Relaxed structures: RbLaSe2

The amount of Br in RbLaSe2 was varied, by putting it in place of one Se atom in cells of 64, 32 and 16 atoms. In each cell the atoms and the lattice relaxed.

RbLaSe2 (R-3m), relaxed in r2SCAN (our DFT code):
{"group": "R-3m", "cell": {"a": 4.466, "c": 23.834}, "sites": [["La", "3b", 0, 0, 0.5], ["Rb", "3a", 0, 0, 0], ["Se", "6c", 0, 0, 0.2343]]}

RbLaSe2 (R-3m), relaxed in AM05 (VASP):
{"group": "R-3m", "cell": {"a": 4.432, "c": 23.731}, "sites": [["La", "3b", 0, 0, 0.5], ["Rb", "3a", 0, 0, 0], ["Se", "6c", 0, 0, 0.2335]]}

RbLaSe2 (R-3m), relaxed in OFR2 (VASP):
{"group": "R-3m", "cell": {"a": 4.411, "c": 23.482}, "sites": [["La", "3b", 0, 0, 0.5], ["Rb", "3a", 0, 0, 0], ["Se", "6c", 0, 0, 0.2347]]}

RbLaSe2 (R-3m), relaxed in LDA (CP2K):
{"group": "R-3m", "cell": {"a": 4.371, "c": 23.219}, "sites": [["La", "3b", 0, 0, 0.5], ["Rb", "3a", 0, 0, 0], ["Se", "6c", 0, 0, 0.2357]]}

Br substituting for Se in RbLaSe2 (R-3m), 3.12% Br, relaxed in r2SCAN (our DFT code):
{"group": "R3m", "cell": {"a": 17.848, "c": 23.841}, "sites": [["Br", "3a", 0, 0, 0.7615], ["La", "3a", 0, 0, 0.5], ["La", "9b", 0.0832, 0.1665, 0.1665], ["La", "9b", 0.1667, 0.3334, 0.8332], ["La", "9b", 0.1742, 0.0871, 0.8367], ["La", "18c", 0.0843, 0.4165, 0.1663], ["Rb", "3a", 0, 0, 0.0004], ["Rb", "9b", 0.001, 0.5005, 0.9998], ["Rb", "9b", 0.0847, 0.1695, 0.6652], ["Rb", "9b", 0.1662, 0.0831, 0.333], ["Rb", "18c", 0.0008, 0.2508, 0.0004], ["Se", "3a", 0, 0, 0.2342], ["Se", "9b", 0.0014, 0.5007, 0.2357], ["Se", "9b", 0.0823, 0.1647, 0.9004], ["Se", "9b", 0.0834, 0.1667, 0.4322], ["Se", "9b", 0.1666, 0.0833, 0.5684], ["Se", "9b", 0.1667, 0.3334, 0.0984], ["Se", "9b", 0.1672, 0.0836, 0.0986], ["Se", "18c", 0.0831, 0.4163, 0.9009], ["Se", "18c", 0.0854, 0.4177, 0.4323]]}

Br substituting for Se in RbLaSe2 (R-3m), 3.12% Br, relaxed in PBEsol (our DFT code):
{"group": "R3m", "cell": {"a": 17.62, "c": 23.513}, "sites": [["Br", "3a", 0, 0, 0.7621], ["La", "3a", 0, 0, 0.4999], ["La", "9b", 0.0833, 0.1665, 0.1666], ["La", "9b", 0.1667, 0.3333, 0.8333], ["La", "9b", 0.1736, 0.0868, 0.8367], ["La", "18c", 0.0843, 0.4165, 0.1662], ["Rb", "3a", 0, 0, 0.0006], ["Rb", "9b", 0.0009, 0.5004, 0.9997], ["Rb", "9b", 0.0847, 0.1693, 0.6651], ["Rb", "9b", 0.1663, 0.0832, 0.333], ["Rb", "18c", 0.0006, 0.2507, 0.0004], ["Se", "3a", 0, 0, 0.2343], ["Se", "9b", 0, 0.5, 0.765], ["Se", "9b", 0.0015, 0.5008, 0.2357], ["Se", "9b", 0.0824, 0.1648, 0.9006], ["Se", "9b", 0.0834, 0.1667, 0.4321], ["Se", "9b", 0.1666, 0.0833, 0.5684], ["Se", "9b", 0.1672, 0.0836, 0.0986], ["Se", "18c", 0.0831, 0.4163, 0.901], ["Se", "18c", 0.0855, 0.4178, 0.4322]]}

Br substituting for Se in RbLaSe2 (R-3m), 3.12% Br, relaxed in HSE06 (VASP):
{"group": "R3m", "cell": {"a": 17.802, "c": 23.907}, "sites": [["Br", "3a", 0, 0, 0.7624], ["La", "3a", 0, 0, 0.4999], ["La", "9b", 0.0832, 0.1664, 0.1666], ["La", "9b", 0.1667, 0.3334, 0.8332], ["La", "9b", 0.1747, 0.0874, 0.8369], ["La", "18c", 0.0845, 0.4165, 0.1662], ["Rb", "3a", 0, 0, 0.0004], ["Rb", "9b", 0.001, 0.5005, 0.9998], ["Rb", "9b", 0.0848, 0.1697, 0.665], ["Rb", "9b", 0.1662, 0.0831, 0.333], ["Rb", "18c", 0.0008, 0.2508, 0.0005], ["Se", "3a", 0, 0, 0.2339], ["Se", "9b", 0, 0.5, 0.7653], ["Se", "9b", 0.0016, 0.5008, 0.2355], ["Se", "9b", 0.0824, 0.1647, 0.8999], ["Se", "9b", 0.0834, 0.1667, 0.4326], ["Se", "9b", 0.1666, 0.0833, 0.568], ["Se", "9b", 0.1672, 0.0836, 0.099], ["Se", "18c", 0.0831, 0.4163, 0.9005], ["Se", "18c", 0.0854, 0.4177, 0.4327]]}

Br substituting for Se in RbLaSe2 (R-3m), 3.12% Br, relaxed in LDA (CP2K):
{"group": "R3m", "cell": {"a": 17.463, "c": 23.226}, "sites": [["Br", "3a", 0, 0, 0.7611], ["La", "3a", 0, 0, 0.4998], ["La", "9b", 0.0832, 0.1664, 0.1665], ["La", "9b", 0.1667, 0.3334, 0.8332], ["La", "9b", 0.1739, 0.0869, 0.8368], ["La", "18c", 0.0843, 0.4165, 0.1662], ["Rb", "3a", 0, 0, 0.0005], ["Rb", "9b", 0.0009, 0.5004, 0.9998], ["Rb", "9b", 0.0844, 0.1688, 0.6655], ["Rb", "9b", 0.1663, 0.0831, 0.333], ["Rb", "18c", 0.0006, 0.2508, 0.0004], ["Se", "3a", 0, 0, 0.2356], ["Se", "9b", 0, 0.5, 0.7636], ["Se", "9b", 0.0017, 0.5009, 0.237], ["Se", "9b", 0.0824, 0.1649, 0.9019], ["Se", "9b", 0.0833, 0.1667, 0.4307], ["Se", "9b", 0.1666, 0.0833, 0.5698], ["Se", "9b", 0.1672, 0.0836, 0.0972], ["Se", "18c", 0.0831, 0.4163, 0.9023], ["Se", "18c", 0.0854, 0.4177, 0.4309]]}

Br substituting for Se in RbLaSe2 (R-3m), 6.25% Br, relaxed in r2SCAN (our DFT code):
{"group": "R3m", "cell": {"a": 8.914, "c": 47.726}, "sites": [["Br", "3a", 0, 0, 0.88], ["La", "3a", 0, 0, 0.2498], ["La", "3a", 0, 0, 0.75], ["La", "9b", 0.0107, 0.5054, 0.2513], ["La", "9b", 0.1668, 0.3336, 0.0833], ["Rb", "3a", 0, 0, 0.0001], ["Rb", "3a", 0, 0, 0.4999], ["Rb", "9b", 0.0032, 0.5016, 0.0005], ["Rb", "9b", 0.1703, 0.3405, 0.8323], ["Se", "3a", 0, 0, 0.1172], ["Se", "3a", 0, 0, 0.3828], ["Se", "3a", 0, 0, 0.619], ["Se", "9b", 0.0029, 0.5015, 0.6169], ["Se", "9b", 0.1667, 0.3334, 0.7161], ["Se", "9b", 0.1668, 0.3337, 0.4509], ["Se", "9b", 0.1678, 0.3356, 0.2159]]}

Br substituting for Se in RbLaSe2 (R-3m), 6.25% Br, relaxed in PBEsol (our DFT code):
{"group": "R3m", "cell": {"a": 8.796, "c": 47.084}, "sites": [["Br", "3a", 0, 0, 0.8803], ["La", "3a", 0, 0, 0.2498], ["La", "3a", 0, 0, 0.75], ["La", "9b", 0.0099, 0.5049, 0.2512], ["La", "9b", 0.1668, 0.3337, 0.0833], ["Rb", "3a", 0, 0, 0.0001], ["Rb", "3a", 0, 0, 0.4998], ["Rb", "9b", 0.0029, 0.5014, 0.0005], ["Rb", "9b", 0.1702, 0.3404, 0.8322], ["Se", "3a", 0, 0, 0.1172], ["Se", "3a", 0, 0, 0.3828], ["Se", "3a", 0, 0, 0.619], ["Se", "9b", 0.0028, 0.5014, 0.617], ["Se", "9b", 0.1667, 0.3335, 0.716], ["Se", "9b", 0.1668, 0.3336, 0.4509], ["Se", "9b", 0.1678, 0.3356, 0.2159]]}

Br substituting for Se in RbLaSe2 (R-3m), 6.25% Br, relaxed in HSE06 (VASP):
{"group": "R3m", "cell": {"a": 8.893, "c": 47.854}, "sites": [["Br", "3a", 0, 0, 0.1198], ["La", "3a", 0, 0, 0.25], ["La", "3a", 0, 0, 0.7502], ["La", "9b", 0.0003, 0.5001, 0.2501], ["La", "9b", 0.1725, 0.345, 0.082], ["Rb", "3a", 0, 0, 0.0001], ["Rb", "3a", 0, 0, 0.5001], ["Rb", "9b", 0.0078, 0.5039, 0.5011], ["Rb", "9b", 0.1685, 0.3369, 0.3329], ["Se", "3a", 0, 0, 0.3808], ["Se", "3a", 0, 0, 0.617], ["Se", "3a", 0, 0, 0.883], ["Se", "9b", 0.0002, 0.5001, 0.617], ["Se", "9b", 0.0003, 0.5001, 0.8827], ["Se", "9b", 0.0021, 0.5011, 0.1172], ["Se", "9b", 0.1681, 0.3361, 0.7167]]}

Br substituting for Se in RbLaSe2 (R-3m), 6.25% Br, relaxed in LDA (CP2K):
{"group": "R3m", "cell": {"a": 8.72, "c": 46.483}, "sites": [["Br", "3a", 0, 0, 0.1203], ["La", "3a", 0, 0, 0.2501], ["La", "3a", 0, 0, 0.7501], ["La", "9b", 0.0003, 0.5001, 0.2501], ["La", "9b", 0.1716, 0.3433, 0.0822], ["Rb", "3a", 0, 0, 0.5002], ["Rb", "3a", 0, 0, 0.9998], ["Rb", "9b", 0.0063, 0.5032, 0.501], ["Rb", "9b", 0.1681, 0.3362, 0.3329], ["Se", "3a", 0, 0, 0.3805], ["Se", "3a", 0, 0, 0.6179], ["Se", "3a", 0, 0, 0.8821], ["Se", "9b", 0.0002, 0.5001, 0.618], ["Se", "9b", 0.0004, 0.5002, 0.8818], ["Se", "9b", 0.0022, 0.5011, 0.1181], ["Se", "9b", 0.168, 0.336, 0.7157]]}

Br substituting for Se in RbLaSe2 (R-3m), 12.5% Br, relaxed in r2SCAN (our DFT code):
{"group": "R3m", "cell": {"a": 8.897, "c": 23.896}, "sites": [["Br", "3a", 0, 0, 0.2401], ["La", "3a", 0, 0, 0.5004], ["La", "9b", 0.0105, 0.5052, 0.4977], ["Rb", "3a", 0, 0, 0.0002], ["Rb", "9b", 0.1684, 0.3369, 0.3344], ["Se", "3a", 0, 0, 0.7617], ["Se", "9b", 0.0022, 0.5011, 0.7656], ["Se", "9b", 0.1676, 0.3351, 0.5682]]}

Br substituting for Se in RbLaSe2 (R-3m), 12.5% Br, relaxed in PBEsol (our DFT code):
{"group": "R3m", "cell": {"a": 8.773, "c": 23.583}, "sites": [["Br", "3a", 0, 0, 0.7602], ["La", "3a", 0, 0, 0.4997], ["La", "9b", 0.1714, 0.3428, 0.8355], ["Rb", "3a", 0, 0, 0.9999], ["Rb", "9b", 0.0038, 0.5019, 0.9989], ["Se", "3a", 0, 0, 0.2381], ["Se", "9b", 0.0018, 0.5009, 0.765], ["Se", "9b", 0.1677, 0.3355, 0.568]]}

Br substituting for Se in RbLaSe2 (R-3m), 12.5% Br, relaxed in AM05 (VASP):
{"group": "R3m", "cell": {"a": 8.817, "c": 23.82}, "sites": [["Br", "3a", 0, 0, 0.7608], ["La", "3a", 0, 0, 0.4998], ["La", "9b", 0.1718, 0.3436, 0.8356], ["Rb", "3a", 0, 0, 0.9999], ["Rb", "9b", 0.0041, 0.5021, 0.9987], ["Se", "3a", 0, 0, 0.2375], ["Se", "9b", 0.0019, 0.501, 0.7659], ["Se", "9b", 0.1678, 0.3356, 0.5672]]}

Br substituting for Se in RbLaSe2 (R-3m), 12.5% Br, relaxed in LAK (VASP):
{"group": "R3m", "cell": {"a": 8.996, "c": 23.946}, "sites": [["Br", "3a", 0, 0, 0.241], ["La", "3a", 0, 0, 0.5005], ["La", "9b", 0.0114, 0.5057, 0.4975], ["Rb", "3a", 0, 0, 0.0004], ["Rb", "9b", 0.1679, 0.3359, 0.3342], ["Se", "3a", 0, 0, 0.7609], ["Se", "9b", 0.0021, 0.501, 0.7651], ["Se", "9b", 0.1676, 0.3353, 0.569]]}

Br substituting for Se in RbLaSe2 (R-3m), 12.5% Br, relaxed in OFR2 (VASP):
{"group": "R3m", "cell": {"a": 8.78, "c": 23.561}, "sites": [["Br", "3a", 0, 0, 0.7601], ["La", "3a", 0, 0, 0.5], ["La", "9b", 0.1716, 0.3431, 0.8354], ["Rb", "3a", 0, 0, 0.9999], ["Rb", "9b", 0.0035, 0.5018, 0.9989], ["Se", "3a", 0, 0, 0.2384], ["Se", "9b", 0.0014, 0.5007, 0.7647], ["Se", "9b", 0.1679, 0.3357, 0.5682]]}

Br substituting for Se in RbLaSe2 (R-3m), 12.5% Br, relaxed in HSE06 (VASP):
{"group": "R3m", "cell": {"a": 8.87, "c": 23.97}, "sites": [["Br", "3a", 0, 0, 0.761], ["La", "3a", 0, 0, 0.4997], ["La", "9b", 0.1721, 0.3442, 0.8357], ["Rb", "3a", 0, 0, 0.9997], ["Rb", "9b", 0.004, 0.502, 0.9987], ["Se", "3a", 0, 0, 0.238], ["Se", "9b", 0.0024, 0.5012, 0.7653], ["Se", "9b", 0.1678, 0.3356, 0.5675]]}

Br substituting for Se in RbLaSe2 (R-3m), 12.5% Br, relaxed in LDA (CP2K):
{"group": "R3m", "cell": {"a": 8.692, "c": 23.299}, "sites": [["Br", "3a", 0, 0, 0.2406], ["La", "3a", 0, 0, 0.5003], ["La", "9b", 0.0095, 0.5047, 0.4979], ["Rb", "3a", 0, 0, 0.0002], ["Rb", "9b", 0.1683, 0.3365, 0.3344], ["Se", "3a", 0, 0, 0.7608], ["Se", "9b", 0.002, 0.501, 0.7639], ["Se", "9b", 0.1677, 0.3353, 0.5698]]}
